Relaxed structures: CdSnAs2

In CdSnAs2, every Cd atom was replaced by Hg or Pb. Each began in the structure of CdSnAs2, and the atoms and the lattice relaxed within its symmetry.

CdSnAs2 (I-42d), relaxed in optB88-vdW (VASP):
{"group": "I-42d", "cell": {"a": 6.207, "c": 12.189}, "sites": [["As", "8d", 0.2477, 0.75, 0.625], ["Cd", "4a", 0, 0, 0], ["Sn", "4b", 0, 0, 0.5]]}

HgSnAs2 (I-42d), relaxed in HISS (our DFT code):
{"group": "I-42d", "cell": {"a": 6.093, "c": 11.987}, "sites": [["As", "8d", 0.2454, 0.75, 0.625], ["Hg", "4a", 0, 0, 0], ["Sn", "4b", 0, 0, 0.5]]}

PbSnAs2 (I-42d), unstable to distortion according to a learned potential, relaxed in optB88-vdW (VASP):
{"group": "I-42d", "cell": {"a": 7.294, "c": 9.133}, "sites": [["As", "8d", 0.2129, 0.75, 0.625], ["Pb", "4a", 0, 0, 0], ["Sn", "4b", 0, 0, 0.5]]}

PbSnAs2 (I-42d), unstable to distortion according to a learned potential, relaxed in r2SCAN (our DFT code) (doubtful: it relaxed to a cell whose proportions differ from the given one's by over 8%):
{"group": "I-42d", "cell": {"a": 7.117, "c": 9.666}, "sites": [["As", "8d", 0.2095, 0.75, 0.625], ["Pb", "4a", 0, 0, 0], ["Sn", "4b", 0, 0, 0.5]]}

PbSnAs2 (I-42d), unstable to distortion according to a learned potential, relaxed in LDA (CP2K):
{"group": "I-42d", "cell": {"a": 7.092, "c": 8.727}, "sites": [["As", "8d", 0.2173, 0.75, 0.625], ["Pb", "4a", 0, 0, 0], ["Sn", "4b", 0, 0, 0.5]]}

PbSnAs2 (I-42d), held on the lattice of CdSnAs2, relaxed in PBEsol (our DFT code):
{"group": "I-42d", "cell": {"a": 6.103, "c": 12.005}, "sites": [["As", "8d", 0.2188, 0.75, 0.625], ["Pb", "4a", 0, 0, 0], ["Sn", "4b", 0, 0, 0.5]]}

PbSnAs2 (I-42d), held on the lattice of CdSnAs2, relaxed in r2SCAN (our DFT code):
{"group": "I-42d", "cell": {"a": 6.143, "c": 12.03}, "sites": [["As", "8d", 0.2136, 0.75, 0.625], ["Pb", "4a", 0, 0, 0], ["Sn", "4b", 0, 0, 0.5]]}

PbSnAs2 (I-42d), held on the lattice of CdSnAs2, relaxed in HISS (our DFT code):
{"group": "I-42d", "cell": {"a": 6.106, "c": 11.938}, "sites": [["As", "8d", 0.212, 0.75, 0.625], ["Pb", "4a", 0, 0, 0], ["Sn", "4b", 0, 0, 0.5]]}

PbSnAs2 (I-42d), held on the lattice of CdSnAs2, relaxed in HSE06 (our DFT code):
{"group": "I-42d", "cell": {"a": 6.146, "c": 12.028}, "sites": [["As", "8d", 0.2128, 0.75, 0.625], ["Pb", "4a", 0, 0, 0], ["Sn", "4b", 0, 0, 0.5]]}
